Relaxed structures: Ti3Ni4Si4

One point defect at a time was put into Ti3Ni4Si4: Si vacancy (9-fold site); Ti vacancy (13-fold site); Ti-on-Ni antisite. The perfect cell has 33 atoms. Its lattice was held, and the atoms relaxed.

Ti3Ni4Si4 (C2/m), relaxed in r2SCAN:
{"group": "C2/m", "cell": {"a": 7.287, "b": 12.105, "c": 3.705, "beta": 120.56}, "sites": [["Ni", "8j", 0.2005, 0.1773, 0.7006], ["Si", "4g", 0, 0.2143, 0], ["Si", "4i", 0.1936, 0.5, 0.194], ["Ti", "2a", 0, 0, 0], ["Ti", "4h", 0, 0.3765, 0.5]]}

Ti3Ni4Si4 (C2/m), relaxed in PBEsol:
{"group": "C2/m", "cell": {"a": 7.259, "b": 12.074, "c": 3.69, "beta": 120.56}, "sites": [["Ni", "8j", 0.2001, 0.1771, 0.7002], ["Si", "4g", 0, 0.2148, 0], ["Si", "4i", 0.1945, 0.5, 0.1948], ["Ti", "2a", 0, 0, 0], ["Ti", "4h", 0, 0.377, 0.5]]}

A neutral Si vacancy (9-fold site) in Ti3Ni4Si4 (C2/m), 33-atom cell, relaxed in r2SCAN:
32
Lattice="-1.8526 -3.1376 -6.0524 1.8526 3.1376 -6.0524 7.4106 -6.2752 0" pbc="T T T"
Ti 3.731 -3.115 -10.626
Ni 5.563 -5.026 -9.993
Ni 1.848 -1.274 -9.944
Si -0.002 -0.011 -9.494
Si 1.857 -3.178 -8.653
Si 5.555 -3.167 -8.644
Ni 3.708 -4.439 -8.231
Ni 7.416 -4.398 -8.21
Ni -0.005 -1.897 -8.19
Ni 3.704 -1.928 -8.155
Ti 5.521 -6.241 -7.542
Ti 1.851 0.007 -7.53
Si 3.728 -7.384 -6.052
Si 7.381 -5.046 -6.052
Ti 1.816 -3.082 -6.052
Ti 9.237 -3.138 -6.052
Ti 5.641 -3.044 -6.052
Si -0.028 -1.204 -6.052
Si 3.717 -1.205 -6.052
Si 3.729 1.23 -6.052
Ti 5.521 -6.241 -4.563
Ti 1.851 0.007 -4.575
Ni 3.708 -4.439 -3.874
Ni 7.416 -4.398 -3.895
Ni -0.005 -1.897 -3.915
Ni 3.704 -1.928 -3.949
Si 1.857 -3.178 -3.452
Si 5.555 -3.167 -3.461
Si -0.002 -0.011 -2.611
Ni 1.848 -1.274 -2.161
Ni 5.563 -5.026 -2.112
Ti 3.731 -3.115 -1.479

A neutral Si vacancy (9-fold site) in Ti3Ni4Si4 (C2/m), 33-atom cell, relaxed in PBEsol:
32
Lattice="-1.8451 -3.1254 -6.0372 1.8451 3.1254 -6.0372 7.3803 -6.2508 0" pbc="T T T"
Ti 3.713 -3.105 -10.609
Ni 5.538 -5.007 -9.965
Ni 1.842 -1.267 -9.92
Si -0.003 -0.009 -9.464
Si 1.853 -3.166 -8.639
Si 5.531 -3.146 -8.632
Ni 3.696 -4.42 -8.171
Ni 7.383 -4.377 -8.188
Ni -0.002 -1.893 -8.169
Ni 3.688 -1.919 -8.137
Ti 5.502 -6.221 -7.511
Ti 1.844 0.007 -7.504
Si 3.707 -7.364 -6.037
Si 7.355 -5.019 -6.037
Ti 1.825 -3.085 -6.037
Ti 9.202 -3.118 -6.037
Ti 5.596 -3.045 -6.037
Si -0.021 -1.208 -6.037
Si 3.7 -1.201 -6.037
Si 3.709 1.235 -6.037
Ti 5.502 -6.221 -4.563
Ti 1.844 0.007 -4.57
Ni 3.696 -4.42 -3.904
Ni 7.383 -4.377 -3.886
Ni -0.002 -1.893 -3.905
Ni 3.688 -1.919 -3.937
Si 1.853 -3.166 -3.436
Si 5.531 -3.146 -3.442
Si -0.003 -0.009 -2.61
Ni 1.842 -1.267 -2.155
Ni 5.538 -5.007 -2.109
Ti 3.713 -3.105 -1.465

A neutral Ti vacancy (13-fold site) in Ti3Ni4Si4 (C2/m), 33-atom cell, relaxed in r2SCAN:
32
Lattice="-1.8526 -3.1376 -6.0524 1.8526 3.1376 -6.0524 7.4106 -6.2752 0" pbc="T T T"
Ti 3.739 -3.105 -10.634
Ni 5.555 -5.024 -9.991
Ni 1.825 -1.249 -9.953
Si 7.35 -6.287 -9.392
Si 1.853 -3.138 -8.67
Si 5.567 -3.141 -8.685
Ni 7.436 -4.38 -8.202
Ni 3.694 -4.349 -8.195
Ni 0.011 -1.926 -8.195
Ni 3.707 -1.869 -8.202
Ti 1.846 -0.018 -7.534
Si 3.776 -7.458 -6.087
Si 3.782 -5.056 -6.078
Si 7.339 -5.093 -6.087
Ti 1.853 -3.138 -6.055
Si -0.077 -1.219 -6.078
Ti 9.222 -3.171 -6.033
Ti 5.599 -3.104 -6.033
Si 3.721 -1.22 -6.044
Si 3.69 1.22 -6.044
Ti 5.558 -6.275 -4.556
Ti 1.819 -0.033 -4.582
Ni 3.732 -4.37 -3.903
Ni 7.413 -4.389 -3.939
Ni -0.026 -1.905 -3.903
Ni 3.733 -1.889 -3.9
Si 1.853 -3.138 -3.463
Si 5.618 -3.126 -3.339
Si 7.402 -6.272 -2.633
Ni 5.532 -5.033 -2.15
Ni 1.851 -1.269 -2.15
Ti 3.712 -3.12 -1.481

A neutral Ti vacancy (13-fold site) in Ti3Ni4Si4 (C2/m), 33-atom cell, relaxed in PBEsol:
32
Lattice="-1.8451 -3.1254 -6.0372 1.8451 3.1254 -6.0372 7.3803 -6.2508 0" pbc="T T T"
Ti 3.731 -3.09 -10.619
Ni 5.533 -5.004 -9.969
Ni 1.816 -1.241 -9.929
Si 7.318 -6.263 -9.36
Si 1.845 -3.125 -8.66
Si 5.543 -3.127 -8.664
Ni 7.402 -4.36 -8.179
Ni 3.68 -4.329 -8.175
Ni 0.01 -1.922 -8.175
Ni 3.692 -1.862 -8.181
Ti 1.837 -0.02 -7.505
Si 3.774 -7.428 -6.075
Si 7.296 -5.074 -6.075
Si 3.78 -5.026 -6.064
Si -0.09 -1.225 -6.064
Ti 9.177 -3.177 -6.01
Ti 1.845 -3.125 -6.046
Ti 5.584 -3.073 -6.01
Si 3.705 -1.219 -6.029
Si 3.675 1.219 -6.029
Ti 1.805 -0.036 -4.582
Ti 5.535 -6.251 -4.541
Ni 7.383 -4.372 -3.932
Ni 3.719 -4.35 -3.893
Ni -0.029 -1.901 -3.893
Ni 3.719 -1.884 -3.892
Si 1.845 -3.125 -3.451
Si 5.598 -3.113 -3.323
Si 7.373 -6.249 -2.626
Ni 5.514 -5.016 -2.142
Ni 1.844 -1.263 -2.144
Ti 3.699 -3.105 -1.468

A neutral Ti-on-Ni antisite in Ti3Ni4Si4 (C2/m), 33-atom cell, relaxed in r2SCAN:
33
Lattice="-1.8526 -3.1376 -6.0524 1.8526 3.1376 -6.0524 7.4106 -6.2752 0" pbc="T T T"
Ti 3.674 -3.149 -10.644
Ni 1.847 -1.171 -10.03
Ni 5.518 -5.03 -9.928
Si 7.392 -6.241 -9.516
Si 1.755 -2.989 -8.755
Si 5.637 -3.07 -8.691
Ni 7.422 -4.412 -8.177
Ti 3.654 -4.325 -8.156
Ni -0.039 -1.843 -8.219
Ni 3.683 -1.849 -8.218
Ti 1.847 0.019 -7.565
Ti 5.515 -6.284 -7.509
Si 7.411 -5.078 -6.052
Ti 1.85 -3.158 -6.073
Ti 5.564 -3.165 -6.071
Si -0.01 -1.216 -6.079
Si 3.696 -1.242 -6.072
Si 3.701 1.199 -6.064
Ti 1.852 3.117 -6.058
Si 3.725 -7.524 -6.003
Si 3.719 -5.126 -5.931
Ti 1.836 -0.023 -4.607
Ti 5.607 -6.311 -4.533
Ni 3.672 -4.37 -3.889
Ni 7.432 -4.413 -3.917
Ni 0.015 -1.872 -3.93
Ni 3.734 -1.879 -3.914
Si 5.561 -3.254 -3.462
Si 1.868 -3.085 -3.434
Si 0.023 -0.028 -2.595
Ni 5.605 -5.074 -2.082
Ni 1.896 -1.228 -2.124
Ti 3.759 -3.192 -1.431

A neutral Ti-on-Ni antisite in Ti3Ni4Si4 (C2/m), 33-atom cell, relaxed in PBEsol:
33
Lattice="-1.8451 -3.1254 -6.0372 1.8451 3.1254 -6.0372 7.3803 -6.2508 0" pbc="T T T"
Ti 3.66 -3.137 -10.621
Ni 1.841 -1.164 -10.01
Ni 5.492 -5.013 -9.898
Si 7.363 -6.216 -9.488
Si 5.61 -3.061 -8.667
Si 1.754 -2.978 -8.738
Ni 7.391 -4.393 -8.155
Ni -0.039 -1.839 -8.196
Ni 3.671 -1.843 -8.197
Ti 3.638 -4.316 -8.137
Ti 5.491 -6.256 -7.485
Ti 1.839 0.019 -7.54
Ti 1.842 -3.142 -6.06
Ti 5.54 -3.147 -6.055
Si -0.012 -1.216 -6.062
Si 3.682 -1.241 -6.056
Si 3.688 1.197 -6.051
Si 3.71 -7.498 -5.983
Si 7.38 -5.052 -6.036
Ti 1.846 3.106 -6.044
Si 3.703 -5.1 -5.917
Ti 1.832 -0.022 -4.602
Ti 5.579 -6.281 -4.526
Ni 3.65 -4.352 -3.878
Ni 7.406 -4.394 -3.907
Ni 0.013 -1.867 -3.922
Ni 3.722 -1.875 -3.906
Si 5.537 -3.249 -3.454
Si 1.857 -3.071 -3.424
Si 0.024 -0.03 -2.594
Ni 5.584 -5.058 -2.071
Ni 1.893 -1.221 -2.119
Ti 3.745 -3.178 -1.427
